Relaxed structures: WMoTe4

Biaxial strain was applied to WMoTe4 in the (001) plane. Positive strain is tensile. Indices refer to the conventional cell of the ordered crystal (Pm). The atoms and the rest of the lattice relaxed, so that the only stress is the imposed one.

WMoTe4 (Pm), relaxed in PBE+D3(BJ) (VASP):
{"group": "Pm", "cell": {"a": 6.298, "b": 3.482, "c": 13.398, "beta": 90.34}, "sites": [["Mo", "1a", 0.6009, 0, 0.4998], ["Mo", "1b", 0.9623, 0.5, 0.4851], ["Te", "1a", 0.2111, 0, 0.599], ["Te", "1a", 0.2996, 0, 0.1486], ["Te", "1a", 0.6442, 0, 0.8855], ["Te", "1a", 0.8551, 0, 0.3385], ["Te", "1b", 0.1407, 0.5, 0.8361], ["Te", "1b", 0.3523, 0.5, 0.3865], ["Te", "1b", 0.7045, 0.5, 0.6463], ["Te", "1b", 0.7925, 0.5, 0.0994], ["W", "1a", 0.0405, 0, 0.9843], ["W", "1b", 0.3963, 0.5, 0.0003]]}

WMoTe4 (Pm), -1% biaxial strain in the (001) plane, relaxed in PBE+D3(BJ) (VASP):
{"group": "Pm", "cell": {"a": 6.237, "b": 3.447, "c": 13.621, "beta": 90.08}, "sites": [["Mo", "1a", 0.6024, 0, 0.5], ["Mo", "1b", 0.9635, 0.5, 0.4849], ["Te", "1a", 0.2116, 0, 0.5993], ["Te", "1a", 0.2965, 0, 0.1471], ["Te", "1a", 0.6444, 0, 0.8853], ["Te", "1a", 0.8574, 0, 0.3398], ["Te", "1b", 0.141, 0.5, 0.8377], ["Te", "1b", 0.3546, 0.5, 0.3859], ["Te", "1b", 0.705, 0.5, 0.645], ["Te", "1b", 0.7896, 0.5, 0.0997], ["W", "1a", 0.0388, 0, 0.9844], ["W", "1b", 0.3953, 0.5, 0.0003]]}

WMoTe4 (Pm), -2% biaxial strain in the (001) plane, relaxed in PBE+D3(BJ) (VASP):
{"group": "Pm", "cell": {"a": 6.177, "b": 3.412, "c": 13.866, "beta": 94.14}, "sites": [["Mo", "1a", 0.5701, 0, 0.4993], ["Mo", "1b", 0.9298, 0.5, 0.4856], ["Te", "1a", 0.1971, 0, 0.6], ["Te", "1a", 0.3497, 0, 0.1457], ["Te", "1a", 0.6603, 0, 0.8849], ["Te", "1a", 0.8058, 0, 0.3415], ["Te", "1b", 0.1504, 0.5, 0.8392], ["Te", "1b", 0.3028, 0.5, 0.3849], ["Te", "1b", 0.6941, 0.5, 0.6434], ["Te", "1b", 0.8399, 0.5, 0.1], ["W", "1a", 0.0698, 0, 0.9843], ["W", "1b", 0.4303, 0.5, 0.0006]]}

WMoTe4 (Pm), -3% biaxial strain in the (001) plane, relaxed in PBE+D3(BJ) (VASP):
{"group": "P2_1/m", "cell": {"a": 6.114, "b": 3.377, "c": 14.031, "beta": 94.45}, "sites": [["Mo", "2e", 0.3197, 0.75, 0.0066], ["Te", "2e", 0.0509, 0.25, 0.8917], ["Te", "2e", 0.1019, 0.75, 0.6524], ["Te", "2e", 0.4092, 0.75, 0.3919], ["Te", "2e", 0.4459, 0.25, 0.15], ["W", "2e", 0.181, 0.25, 0.5079]]}

WMoTe4 (Pm), -3% biaxial strain in the (001) plane, other dimensions held, relaxed in PBE+D3(BJ) (VASP):
{"group": "Pm", "cell": {"a": 6.111, "b": 3.377, "c": 13.389, "beta": 90.21}, "sites": [["Mo", "1a", 0.6081, 0, 0.5], ["Mo", "1b", 0.9707, 0.5, 0.4848], ["Te", "1a", 0.2188, 0, 0.6028], ["Te", "1a", 0.2912, 0, 0.1509], ["Te", "1a", 0.6377, 0, 0.8817], ["Te", "1a", 0.8615, 0, 0.3361], ["Te", "1b", 0.1359, 0.5, 0.8339], ["Te", "1b", 0.3604, 0.5, 0.3824], ["Te", "1b", 0.7111, 0.5, 0.6486], ["Te", "1b", 0.7833, 0.5, 0.1034], ["W", "1a", 0.0311, 0, 0.9844], ["W", "1b", 0.3902, 0.5, 0.0005]]}
